Crystal record: LuScO2Br2 (P4mm)

The starting structure is that of ScOBr (P4/nmm), with half of the Sc replaced by Lu in one ordered arrangement.

Method
The geometry is from PBE+D3(BJ) (VASP, 520 eV cutoff) under symmetry constraints. Single-point runs followed with the hybrid PBE0 (Quantum ESPRESSO). Values from the machine-learned potential SevenNet-l3i5+D3(BJ) follow a separate relaxation.

Computing times, on virtual CPUs of a shared server
Method | k-points | One run
PBE+D3(BJ) (VASP) | 8×8×3 | not given
TASK (GPAW) | 8×8×3 | 6.4 min on 6 CPUs
PBE0 (Quantum ESPRESSO) | 4×4×2 | not given
SevenNet-l3i5+D3(BJ) | n/a | under 1 s on 1 CPU
One run is the wall time to compute the 6-atom cell from scratch, at fixed geometry with those k-points, plus any analysis of its bands, orbitals and charges, which differs between methods.

The formation energy's elemental references include the Br2 molecule. PBE+D3(BJ) (VASP): With the Lu_3 pseudopotential, Lu's bonds to O and F come out up to about 1% shorter than in all-electron runs with the same functional, and volumes up to 4% smaller. In PBE+D3(BJ), the conduction edge lies off the points of symmetry and was only roughly located, which at times puts the electron mass 10% or more off.

Structure
The crystal is tetragonal (P4mm). Its primitive cell in POSCAR format:
LuScO2Br2
1.0
-3.6687 0 0
0 -3.6687 0
0 0 8.2718
O Sc Br Lu
2 1 2 1
Direct
0 0.5 0.0042
0.5 0 0.0042
0 0 0.1261
0 0 0.6701
0.5 0.5 0.3275
0.5 0.5 0.8678

Lu has 4 Br at 3.07 and 4 O at 2.15 Å; Sc has 4 Br at 3.08 and 4 O at 2.09 Å.

Properties
Property | Method and value
Band gap (eV) | PBE+D3(BJ) gives 3.49, PBE0 gives 5.63
Formation energy (eV/atom) | PBE+D3(BJ) gives −2.997, SevenNet-l3i5+D3(BJ) gives −3.000
Volume per atom (Å³) | PBE+D3(BJ) gives 18.56, SevenNet-l3i5+D3(BJ) gives 18.72
Bulk modulus (GPa) | PBE+D3(BJ) gives 42, SevenNet-l3i5+D3(BJ) gives 45
Harmonic-mean electron mass (m_e) | PBE+D3(BJ) gives 2.071
Long-wavelength refractive index | PBE+D3(BJ) gives 2.14

In PBE+D3(BJ) the gap is indirect; the valence edge is mainly Br p and O p; the conduction edge is mainly Sc d.

Stability
At 0 K, PBE+D3(BJ) finds no imaginary vibration at the zone centre.